Crystal record: La4Cu4S7O (R3m)

La4Cu4S7O was built from LaCuO2 (R-3m) by replacing 87.5% of the O by S in an ordered pattern.

We optimised the atoms and lattice with plane-wave PBEsol in VASP, keeping the symmetry. We then ran G0W0@r2SCAN (VASP) on the result.

Computing times, on virtual CPUs of a shared Intel Xeon server
Method | k-points | One run
PBEsol (VASP) | 4×4×4 | not given
HSE06 (Quantum ESPRESSO) | 2×2×2 | 19 min on 16 CPUs
PBEsol0 (VASP) | 2×2×2 | not given
G0W0@r2SCAN (VASP) | 2×2×2 | not given
evGW0@PBEsol (VASP) | 2×2×2 | not given
One run is the wall time to compute the 16-atom cell from scratch, at fixed geometry with those k-points, plus any analysis of its bands, orbitals and charges, which differs between methods.

An atom moved by 1.0 Å as the cell relaxed, so its bonds may not be those that it was built with. A machine-learned potential finds that this structure, once disturbed, distorts and gains at least 52 meV per atom. The G0W0@r2SCAN gap is rough, as its basis and k-mesh aren't fully converged. The formation energy's elemental references include the S8 molecule. Optical values are for the mean permittivity over polarisations, from direct transitions, broadened by 0.1 eV or more, and lack excitons, local fields and phonons. They have a k-mesh of their own (6×6×6), which can leave them a few per cent off. For G0W0@r2SCAN they come from the transitions of PBEsol, all moved by the difference between the direct gaps, which can jump by a few tenths of an eV where that gap changes its k-point or its bands. The onset of absorption is not the band gap. In tests on known crystals, it was typically 23% too low in PBEsol and 8% too low in r2SCAN.

data_La4Cu4S7O
_symmetry_space_group_name_H-M 'R3m'
_symmetry_Int_Tables_number 160
_cell_length_a 8.567
_cell_length_b 8.567
_cell_length_c 19.63
_cell_angle_alpha 90
_cell_angle_beta 90
_cell_angle_gamma 120
loop_
_atom_site_label
_atom_site_fract_x
_atom_site_fract_y
_atom_site_fract_z
S1 0.5094 0.0187 0.0985
S2 0 0 0.0987
O1 0 0 0.893
S3 0.1764 0.3528 0.2337
Cu1 0.2013 0.1007 0.6662
Cu2 0 0 0.9891
La1 0.3555 0.1778 0.1794
La2 0 0 0.4856

At 0 K, the machine-learned potential MACE-MPA-0 finds almost no stiffness against one strain.

Property | PBEsol | G0W0@r2SCAN
Band gap (eV) | 1.44 | 2.42
Formation energy (eV/atom) | −1.406 | n/a
Volume per atom (Å³) | 25.99 | n/a
Onset of strong absorption (10 per μm), in eV | 1.68 | 2.70

In PBEsol the gap is nearly direct in this ordered cell; the valence edge is mainly Cu d and S p. The self-consistent evGW0@PBEsol in the program VASP gives a band gap of 2.60 eV. The hybrid PBEsol0 in the program VASP disagrees on the band gap, giving 3.25 eV.